Relaxed structures: Hf2ZrTiO8

In Hf2ZrTiO8, every Ti atom was replaced by Si, Ge or Mo. Each began in the structure of Hf2ZrTiO8, and the atoms and the lattice relaxed within its symmetry.

Hf2ZrTiO8 (Amm2), unstable to distortion according to a learned potential, relaxed in PBE (Quantum ESPRESSO):
{"group": "Amm2", "cell": {"a": 3.57, "b": 7.104, "c": 10.541}, "sites": [["Hf", "4d", 0, 0.247, 0.7504], ["O", "2a", 0, 0, 0.1537], ["O", "2a", 0, 0, 0.4178], ["O", "2a", 0, 0, 0.6573], ["O", "2a", 0, 0, 0.9024], ["O", "4e", 0.5, 0.2386, 0.5896], ["O", "4e", 0.5, 0.2454, 0.3442], ["Ti", "2b", 0.5, 0, 0.5011], ["Zr", "2b", 0.5, 0, 0.9992]]}

Hf2ZrSiO8 (Amm2), unstable to distortion according to a learned potential, relaxed in PBE (Quantum ESPRESSO):
{"group": "Amm2", "cell": {"a": 3.718, "b": 6.567, "c": 11.081}, "sites": [["Hf", "4d", 0, 0.2479, 0.267], ["O", "2a", 0, 0, 0.1553], ["O", "2a", 0, 0, 0.4241], ["O", "2a", 0, 0, 0.6819], ["O", "2a", 0, 0, 0.9143], ["O", "4e", 0.5, 0.209, 0.5661], ["O", "4e", 0.5, 0.2119, 0.3416], ["Si", "2b", 0.5, 0, 0.4718], ["Zr", "2b", 0.5, 0, 0.0032]]}

Hf2ZrGeO8 (Amm2), unstable to distortion according to a learned potential, relaxed in PBE (Quantum ESPRESSO):
{"group": "Amm2", "cell": {"a": 3.625, "b": 6.918, "c": 10.806}, "sites": [["Ge", "2b", 0.5, 0, 0.4911], ["Hf", "4d", 0, 0.2474, 0.7543], ["O", "2a", 0, 0, 0.1537], ["O", "2a", 0, 0, 0.42], ["O", "2a", 0, 0, 0.6704], ["O", "2a", 0, 0, 0.909], ["O", "4e", 0.5, 0.2276, 0.5827], ["O", "4e", 0.5, 0.2384, 0.3414], ["Zr", "2b", 0.5, 0, 0.999]]}

Hf2ZrSiO8 (Amm2), held on the lattice of Hf2ZrTiO8, relaxed in PBE (Quantum ESPRESSO):
{"group": "Amm2", "cell": {"a": 3.57, "b": 7.104, "c": 10.541}, "sites": [["Hf", "4d", 0, 0.2469, 0.7516], ["O", "2a", 0, 0, 0.1521], ["O", "2a", 0, 0, 0.4312], ["O", "2a", 0, 0, 0.6782], ["O", "2a", 0, 0, 0.9103], ["O", "4e", 0.5, 0.2084, 0.3417], ["O", "4e", 0.5, 0.2157, 0.5776], ["Si", "2b", 0.5, 0, 0.4783], ["Zr", "2b", 0.5, 0, 0.0081]]}
